Computed properties of SrRuSb2 (P4/nmm)

The starting structure is a calculated one from the Alexandria database (agm002358039).

Method
We optimised the atoms and lattice with plane-wave r2SCAN in our DFT code, keeping the symmetry. For comparison we relaxed it with PBEsol (our DFT code) and the machine-learned potential PET-OMAD-S.

Computing times, on virtual CPUs of a shared AMD EPYC server
Method | k-points | One run
r2SCAN (our DFT code) | 8×8×3 | 59 s on 1 CPU
r2SCAN (VASP) | 8×8×3 | not given
PBEsol (our DFT code) | 8×8×3 | 35 s on 1 CPU
r2SCAN+D3(BJ)-ATM (our DFT code) | 8×8×3 | 35 s on 1 CPU
OFR2 (VASP) | 8×8×3 | not given
v2-sregTM (VASP) | 8×8×3 | not given
HSE06 (VASP) | 5×5×2 | not given
PET-OMAD-S | n/a | under 1 s on 1 CPU
One run is the wall time to compute the 8-atom cell from scratch, at fixed geometry with those k-points, plus any analysis of its bands, orbitals and charges, which differs between methods.

The density of states is a broadened average over interpolated bands, and can be 20% or more from the value at the Fermi level itself.

Properties
Formation energy (eV/atom): r2SCAN gives −0.627, PBEsol gives −0.526, PET-OMAD-S gives −0.531
Volume per atom (Å³): r2SCAN gives 26.68, PBEsol gives 25.60, PET-OMAD-S gives 25.55
Density of states at E_F (states/eV per atom): r2SCAN gives 0.36, PBEsol gives 0.42

It has no band gap in r2SCAN, and the states at the Fermi level are mainly Ru d and Sb p. With 11×11×5 k-points in place of 8×8×3, r2SCAN gives a density of states at E_F of 0.40 states/eV per atom.

Stability
At 0 K, PBEsol finds it unstable, with imaginary vibration at the zone centre (down to 109i cm⁻¹).

Structure
{"space_group": "P4/nmm (No. 129, origin choice 1)", "abc_angstrom": [4.401, 4.401, 11.022], "angles": [90, 90, 90], "sites": [["Sr", "2c", 0.5, 0, 0.254], ["Ru", "2a", 0, 0, 0], ["Sb", "2b", 0, 0, 0.5], ["Sb", "2c", 0, 0.5, 0.125]]}